Relaxed structures: In2PAs

In In2PAs, one As atom in 7 was replaced by S, Se or Sn. All runs used one cell of 28 atoms, in which the atoms and the lattice relaxed.

S substituting for As in In2PAs (R3m), 1 in 7, relaxed in PBE:
{"group": "R3", "cell": {"a": 11.385, "c": 21.046}, "sites": [["As", "9b", 0.0507, 0.2391, 0.2908], ["As", "9b", 0.1415, 0.7141, 0.6247], ["In", "3a", 0, 0, 0.0023], ["In", "3a", 0, 0, 0.4963], ["In", "9b", 0.0457, 0.2371, 0.1633], ["In", "9b", 0.0474, 0.2394, 0.6692], ["In", "9b", 0.1425, 0.7142, 0.4974], ["In", "9b", 0.1454, 0.7171, 0.0033], ["P", "3a", 0, 0, 0.125], ["P", "9b", 0.047, 0.2359, 0.7917], ["P", "9b", 0.1433, 0.7153, 0.1266], ["S", "3a", 0, 0, 0.6251]]}

Se substituting for As in In2PAs (R3m), 1 in 7, relaxed in PBE:
{"group": "R3", "cell": {"a": 11.419, "c": 21.112}, "sites": [["As", "9b", 0.0463, 0.8086, 0.0423], ["As", "9b", 0.1449, 0.4294, 0.3756], ["In", "3a", 0, 0, 0.5075], ["In", "3a", 0, 0, 0.9975], ["In", "9b", 0.0482, 0.8095, 0.1695], ["In", "9b", 0.0488, 0.8104, 0.6636], ["In", "9b", 0.1357, 0.4197, 0.9962], ["In", "9b", 0.1426, 0.4298, 0.5028], ["P", "3a", 0, 0, 0.8749], ["P", "9b", 0.0487, 0.8091, 0.5408], ["P", "9b", 0.1438, 0.4295, 0.8742], ["Se", "3a", 0, 0, 0.3751]]}

Sn substituting for As in In2PAs (R3m), 1 in 7, relaxed in PBE:
{"group": "R3", "cell": {"a": 11.377, "c": 21.348}, "sites": [["As", "9b", 0.0484, 0.8117, 0.0432], ["As", "9b", 0.1432, 0.4302, 0.3752], ["In", "3a", 0, 0, 0.5077], ["In", "3a", 0, 0, 0.9964], ["In", "9b", 0.0467, 0.8064, 0.6648], ["In", "9b", 0.0489, 0.8098, 0.1695], ["In", "9b", 0.1368, 0.421, 0.9935], ["In", "9b", 0.1451, 0.428, 0.5012], ["P", "3a", 0, 0, 0.8746], ["P", "9b", 0.0478, 0.8077, 0.5441], ["P", "9b", 0.1409, 0.4252, 0.8727], ["Sn", "3a", 0, 0, 0.3781]]}
